Relaxed structures: W2MoN3

In W2MoN3, every Mo atom was replaced by Al or Zr. Each began in the structure of W2MoN3, and the atoms and the lattice relaxed within its symmetry.

W2ZrN3 (P3m1), held on the lattice of W2MoN3, relaxed in PBE (VASP):
{"group": "P3m1", "cell": {"a": 2.932, "c": 19.161}, "sites": [["N", "1a", 0, 0, 0.1742], ["N", "1a", 0, 0, 0.5089], ["N", "1a", 0, 0, 0.8441], ["N", "1c", "2/3", "1/3", 0.0085], ["N", "1c", "2/3", "1/3", 0.3469], ["N", "1c", "2/3", "1/3", 0.6814], ["W", "1a", 0, 0, 0.9476], ["W", "1c", "2/3", "1/3", 0.1115], ["W", "1c", "2/3", "1/3", 0.4466], ["W", "1c", "2/3", "1/3", 0.7814], ["Zr", "1a", 0, 0, 0.2821], ["Zr", "1a", 0, 0, 0.6169]]}
